Relaxed structures: SrWGaO5

In SrWGaO5, one W atom in 4 was replaced by V, Nb or Ta. All runs used one cell of 32 atoms, in which the atoms and the lattice relaxed.

V substituting for W in SrWGaO5 (C2/c), 1 in 4, spin-polarized, relaxed in r2SCAN:
{"group": "P-1", "cell": {"a": 6.819, "b": 8.059, "c": 8.307, "alpha": 67.8, "beta": 87.72, "gamma": 86.69}, "sites": [["Ga", "2i", 0.1214, 0.0675, 0.6812], ["Ga", "2i", 0.3688, 0.4431, 0.8136], ["O", "2i", 0.001, 0.1484, 0.2553], ["O", "2i", 0.0592, 0.7512, 0.3503], ["O", "2i", 0.1279, 0.4259, 0.3178], ["O", "2i", 0.2079, 0.411, 0.0055], ["O", "2i", 0.2469, 0.0263, 0.8901], ["O", "2i", 0.265, 0.4665, 0.6078], ["O", "2i", 0.2921, 0.0891, 0.4959], ["O", "2i", 0.3713, 0.0684, 0.1764], ["O", "2i", 0.4462, 0.747, 0.138], ["O", "2i", 0.4944, 0.6579, 0.7597], ["Sr", "2i", 0.1041, 0.7121, 0.0597], ["Sr", "2i", 0.3932, 0.7754, 0.4415], ["V", "1g", 0, 0.5, 0.5], ["W", "1d", 0.5, 0, 0], ["W", "2i", 0.2482, 0.2522, 0.2542]]}

V substituting for W in SrWGaO5 (C2/c), 1 in 4, spin-polarized, relaxed in PBEsol:
{"group": "P-1", "cell": {"a": 6.809, "b": 8.06, "c": 8.239, "alpha": 68.08, "beta": 87.41, "gamma": 86.84}, "sites": [["Ga", "2i", 0.1215, 0.07, 0.6828], ["Ga", "2i", 0.368, 0.4406, 0.8113], ["O", "2i", 0.0019, 0.852, 0.7465], ["O", "2i", 0.0602, 0.7489, 0.3482], ["O", "2i", 0.1221, 0.423, 0.3253], ["O", "2i", 0.2041, 0.4087, 0.0048], ["O", "2i", 0.2447, 0.0258, 0.8947], ["O", "2i", 0.2633, 0.4695, 0.6028], ["O", "2i", 0.2933, 0.0891, 0.4959], ["O", "2i", 0.3774, 0.0679, 0.1788], ["O", "2i", 0.4478, 0.7498, 0.1421], ["O", "2i", 0.4963, 0.6529, 0.7617], ["Sr", "2i", 0.1105, 0.7092, 0.0588], ["Sr", "2i", 0.3872, 0.7797, 0.4468], ["V", "1g", 0, 0.5, 0.5], ["W", "1d", 0.5, 0, 0], ["W", "2i", 0.2456, 0.2533, 0.2534]]}

Nb substituting for W in SrWGaO5 (C2/c), 1 in 4, relaxed in r2SCAN:
{"group": "P-1", "cell": {"a": 6.888, "b": 8.198, "c": 8.254, "alpha": 67.78, "beta": 87.31, "gamma": 87.27}, "sites": [["Ga", "2i", 0.124, 0.0619, 0.6863], ["Ga", "2i", 0.3767, 0.4379, 0.8145], ["Nb", "1g", 0, 0.5, 0.5], ["O", "2i", 0.0028, 0.8507, 0.7364], ["O", "2i", 0.0514, 0.7548, 0.3448], ["O", "2i", 0.1274, 0.429, 0.3189], ["O", "2i", 0.204, 0.4068, 0.0003], ["O", "2i", 0.2485, 0.0158, 0.8938], ["O", "2i", 0.2596, 0.4814, 0.6058], ["O", "2i", 0.2958, 0.0923, 0.4999], ["O", "2i", 0.3722, 0.0777, 0.1713], ["O", "2i", 0.4476, 0.7471, 0.1526], ["O", "2i", 0.4969, 0.651, 0.7627], ["Sr", "2i", 0.1223, 0.7023, 0.0487], ["Sr", "2i", 0.3826, 0.7932, 0.4468], ["W", "1d", 0.5, 0, 0], ["W", "2i", 0.2517, 0.247, 0.2501]]}

Nb substituting for W in SrWGaO5 (C2/c), 1 in 4, relaxed in PBEsol:
{"group": "P-1", "cell": {"a": 6.88, "b": 8.189, "c": 8.232, "alpha": 67.7, "beta": 87.53, "gamma": 87.41}, "sites": [["Ga", "2i", 0.1237, 0.0624, 0.6859], ["Ga", "2i", 0.3767, 0.4378, 0.8148], ["Nb", "1g", 0, 0.5, 0.5], ["O", "2i", 0.0039, 0.8492, 0.7379], ["O", "2i", 0.0526, 0.7546, 0.3432], ["O", "2i", 0.128, 0.4282, 0.3196], ["O", "2i", 0.2023, 0.4075, 0.0002], ["O", "2i", 0.2482, 0.0146, 0.8953], ["O", "2i", 0.2592, 0.4834, 0.6044], ["O", "2i", 0.297, 0.0914, 0.4997], ["O", "2i", 0.3723, 0.0776, 0.1713], ["O", "2i", 0.4473, 0.748, 0.154], ["O", "2i", 0.4963, 0.6521, 0.762], ["Sr", "2i", 0.123, 0.7014, 0.0494], ["Sr", "2i", 0.3813, 0.7944, 0.4473], ["W", "1d", 0.5, 0, 0], ["W", "2i", 0.2512, 0.2475, 0.2499]]}

Ta substituting for W in SrWGaO5 (C2/c), 1 in 4, relaxed in r2SCAN:
{"group": "P-1", "cell": {"a": 6.891, "b": 8.202, "c": 8.252, "alpha": 67.77, "beta": 87.4, "gamma": 87.28}, "sites": [["Ga", "2i", 0.1242, 0.0617, 0.6865], ["Ga", "2i", 0.3767, 0.4376, 0.8145], ["O", "2i", 0.0021, 0.8512, 0.7357], ["O", "2i", 0.0498, 0.7532, 0.3461], ["O", "2i", 0.1269, 0.4311, 0.318], ["O", "2i", 0.2043, 0.407, 0.0002], ["O", "2i", 0.2478, 0.0154, 0.8943], ["O", "2i", 0.2578, 0.4825, 0.6057], ["O", "2i", 0.2961, 0.0924, 0.5006], ["O", "2i", 0.3726, 0.0791, 0.1706], ["O", "2i", 0.4475, 0.7466, 0.154], ["O", "2i", 0.4972, 0.6508, 0.7611], ["Sr", "2i", 0.123, 0.7019, 0.0477], ["Sr", "2i", 0.3825, 0.7943, 0.4462], ["Ta", "1g", 0, 0.5, 0.5], ["W", "1d", 0.5, 0, 0], ["W", "2i", 0.2525, 0.2464, 0.2502]]}

Ta substituting for W in SrWGaO5 (C2/c), 1 in 4, relaxed in PBEsol:
{"group": "P-1", "cell": {"a": 6.885, "b": 8.19, "c": 8.235, "alpha": 67.7, "beta": 87.65, "gamma": 87.41}, "sites": [["Ga", "2i", 0.124, 0.0618, 0.6859], ["Ga", "2i", 0.3768, 0.4377, 0.8151], ["O", "2i", 0.0032, 0.8495, 0.7374], ["O", "2i", 0.051, 0.7532, 0.3446], ["O", "2i", 0.1277, 0.4304, 0.3185], ["O", "2i", 0.2027, 0.4081, 0.0002], ["O", "2i", 0.2479, 0.0141, 0.8954], ["O", "2i", 0.2579, 0.4843, 0.6046], ["O", "2i", 0.2971, 0.0912, 0.5003], ["O", "2i", 0.3723, 0.0789, 0.1703], ["O", "2i", 0.4471, 0.7474, 0.155], ["O", "2i", 0.4968, 0.6521, 0.7601], ["Sr", "2i", 0.1235, 0.7012, 0.0484], ["Sr", "2i", 0.3821, 0.7951, 0.4462], ["Ta", "1g", 0, 0.5, 0.5], ["W", "1d", 0.5, 0, 0], ["W", "2i", 0.2521, 0.2467, 0.25]]}
